Relaxed structures: SrAuGa2Sn

Films of SrAuGa2Sn were cut with (010) or (100) faces. Each has the bulk's composition, and bare surfaces. Indices refer to the conventional cell of the ordered crystal (Imm2). On the tetragonal axes of the simpler crystal in which Ga and Au aren't told apart, (010) is of the type {100} and (100) is of the type {100}. The in-plane lattice was held at the bulk's, and all atoms relaxed.

SrAuGa2Sn (Imm2), relaxed in PBEsol (GPAW):
{"group": "Imm2", "cell": {"a": 4.352, "b": 4.632, "c": 11.309}, "sites": [["Au", "2a", 0, 0, 0.3867], ["Ga", "2a", 0, 0, 0.6088], ["Ga", "2b", 0, 0.5, 0.7468], ["Sn", "2b", 0, 0.5, 0.257], ["Sr", "2a", 0, 0, 0.0057]]}

The (010) surface of SrAuGa2Sn (Imm2), 9.3 Å film, relaxed in r2SCAN (VASP):
20
Lattice="4.3879 0 0 0 11.3478 0 0 0 19.9448" pbc="T T F"
Sn 0 2.927 6.297
Ga 2.194 1.294 6.469
Ga 0 8.615 6.562
Au 2.194 10.138 6.646
Sr 2.194 5.674 6.669
Ga 2.194 2.761 8.705
Sr 0 0.079 8.79
Au 0 4.311 8.772
Sn 2.194 8.508 8.842
Ga 0 6.872 8.864
Ga 2.194 1.198 11.081
Sn 0 2.834 11.103
Sr 2.194 5.753 11.155
Ga 0 8.435 11.24
Au 2.194 9.984 11.173
Sr 0 0 13.276
Au 0 4.464 13.299
Ga 2.194 2.941 13.382
Ga 0 6.968 13.476
Sn 2.194 8.601 13.648

The (010) surface of SrAuGa2Sn (Imm2), 9.3 Å film, relaxed in PBEsol (GPAW):
20
Lattice="4.3524 0 0 0 11.3077 0 0 0 19.9448" pbc="T T F"
Sn 0 2.928 6.317
Ga 2.176 1.277 6.456
Ga 0 8.576 6.577
Sr 2.176 5.672 6.707
Au 2.176 10.078 6.651
Ga 2.176 2.745 8.706
Sr 0 0.082 8.785
Au 0 4.299 8.763
Ga 0 6.849 8.888
Sn 2.176 8.493 8.865
Ga 2.176 1.195 11.057
Sn 0 2.839 11.08
Sr 2.176 5.736 11.16
Ga 0 8.398 11.239
Au 2.176 9.953 11.182
Sr 0 0.018 13.238
Au 0 4.424 13.294
Ga 2.176 2.922 13.368
Ga 0 6.93 13.489
Sn 2.176 8.581 13.627
